Relaxed structures: ZnSnO3

In ZnSnO3, one Sn atom in 8 was replaced by Sb or Bi. All runs used one cell of 40 atoms, in which the atoms and the lattice relaxed.

Sb substituting for Sn in ZnSnO3 (R3c), 1 in 8, relaxed in PBE (VASP):
{"group": "R3", "cell": {"a": 10.729, "c": 14.276}, "sites": [["O", "9b", 0.0038, 0.8522, 0.9068], ["O", "9b", 0.0042, 0.154, 0.4043], ["O", "9b", 0.0058, 0.3516, 0.9037], ["O", "9b", 0.0064, 0.6543, 0.4052], ["O", "9b", 0.0122, 0.8278, 0.2376], ["O", "9b", 0.0135, 0.1862, 0.7373], ["O", "9b", 0.1728, 0.6852, 0.238], ["O", "9b", 0.1732, 0.0158, 0.0698], ["Sb", "3a", 0, 0, 0.9996], ["Sn", "3a", 0, 0, 0.5014], ["Sn", "9b", 0.0001, 0.5004, 0.5025], ["Sn", "9b", 0.0013, 0.5008, 0.0021], ["Zn", "3a", 0, 0, 0.284], ["Zn", "3a", 0, 0, 0.776], ["Zn", "9b", 0.0033, 0.5011, 0.2837], ["Zn", "9b", 0.1658, 0.8322, 0.1185]]}

Bi substituting for Sn in ZnSnO3 (R3c), 1 in 8, spin-polarized, relaxed in PBE (VASP):
{"group": "R3", "cell": {"a": 10.764, "c": 14.33}, "sites": [["Bi", "3a", 0, 0, 0.0061], ["O", "9b", 0.0006, 0.8442, 0.8998], ["O", "9b", 0.0046, 0.6523, 0.402], ["O", "9b", 0.0052, 0.3496, 0.9067], ["O", "9b", 0.0073, 0.154, 0.4044], ["O", "9b", 0.011, 0.1825, 0.7368], ["O", "9b", 0.0121, 0.8279, 0.237], ["O", "9b", 0.1579, 0.4754, 0.7405], ["O", "9b", 0.1741, 0.6876, 0.2361], ["Sn", "3a", 0, 0, 0.5012], ["Sn", "9b", 0.0008, 0.5002, 0.002], ["Sn", "9b", 0.0017, 0.4999, 0.5025], ["Zn", "3a", 0, 0, 0.2841], ["Zn", "3a", 0, 0, 0.7811], ["Zn", "9b", 0.0052, 0.5031, 0.2845], ["Zn", "9b", 0.1669, 0.8282, 0.1198]]}
